Tetragonal Sc2SiO5 from first principles

The starting structure is a calculated one from the Alexandria database (agm005951599).

r2SCAN: meta-GGA DFT (our DFT code), gave the structure
G0W0@PBEsol: many-body GW (VASP), at the r2SCAN geometry

Computing times, on virtual CPUs of a shared AMD EPYC server
Method | k-points | One run
r2SCAN (our DFT code) | 5×5×5 | 35 s on 1 CPU
mBEEF (VASP) | 5×5×5 | not given
mBJ (VASP) | 5×5×5 | not given
HSE06 (our DFT code) | 3×3×3 | 34 s on 1 CPU
HISS+SOC (our DFT code) | 3×3×3 | 1.7 min on 4 CPUs
G0W0@PBEsol (VASP) | 2×2×2 | not given
evGW@r2SCAN (VASP) | 2×2×2 | not given
HSE06+BSE (VASP) | 4×4×4 | not given
One run is the wall time to compute the 16-atom cell from scratch, at fixed geometry with those k-points, plus any analysis of its bands, orbitals and charges, which differs between methods. The time of a method with +BSE in its name includes its semilocal bands and screening, but not the run whose gap it borrows.

The G0W0@PBEsol gap is rough, as its basis and k-mesh aren't fully converged. For the thermal conductivity, force constants were fitted to randomly displaced supercells, with k-meshes of their own, for the phonons' Boltzmann equation with three-phonon, four-phonon and isotope scattering. The crystal is perfect, ordered and at its 0 K volume, and conduction and scattering by electrons are left out. With r2SCAN or PBEsol, half of about 90 measured crystals came within a fifth and nine in ten within a factor of 2, not counting the softest and most anharmonic, for which no value is given. Heat that tunnels between modes is added, by Wigner's formula. A learned potential lacks long-range dipole forces, and is typically 10 to 25% from DFT.

The crystal is tetragonal (I41/amd). Its primitive cell in POSCAR format:
Sc2SiO5
1.0
-5.5855 0 0
0 5.5855 0
2.7927 -2.7927 -6.3579
O Si Sc
10 2 4
Direct
0.25 0.75 0.5
0.5 0.5 0
0.0688 0.8213 0.1376
0.6812 0.4287 0.3624
0.5713 0.3188 0.6376
0.1787 0.9312 0.8624
0.0688 0.3164 0.1376
0.6812 0.9336 0.3624
0.0664 0.3188 0.6376
0.6836 0.9312 0.8624
0 0 0
0.75 0.25 0.5
0.375 0.125 0.75
0.875 0.625 0.25
0.375 0.625 0.75
0.375 0.625 0.25

Method | Band gap (eV) | Formation energy (eV/atom) | Volume per atom (Å³) | Mean lattice thermal conductivity at 300 K (W/(m K))
r2SCAN | 3.23 | −3.516 | 12.40 | 10.32
G0W0@PBEsol | 5.27 | n/a | n/a | n/a

In r2SCAN the gap is indirect; the valence edge is mainly O p; the conduction edge is mainly Sc d. evGW@r2SCAN tends to overestimate gaps. The self-consistent evGW@r2SCAN in the program VASP gives a band gap of 6.52 eV. Excitons were added by the Bethe-Salpeter equation (HSE06+BSE, in VASP), on r2SCAN bands moved rigidly to the gap of HSE06. In tests, such excitons' binding energies lay 10 to 90% above those of published calculations. The ions are held still. In a polar crystal their screening weakens the real binding, at times severalfold if it is well under 1 eV. The equation's k-mesh and limited bands can put its refractive index 5% off, or 10% near the absorption edge. HSE06's gap is often 1 to 3 eV too narrow in a wide-gap crystal, and about 1 eV in a thin film, which puts the excitons too low by as much, and an index up to 15% too high. In HSE06+BSE, the lowest direct exciton's binding energy is 0.74 eV, the lowest bright exciton's energy is 3.88 eV and the mean refractive index at 589 nm is 1.89. The binding energy counts from the smallest direct gap, and that exciton is bright.

At 0 K, r2SCAN finds no imaginary vibration at the zone centre.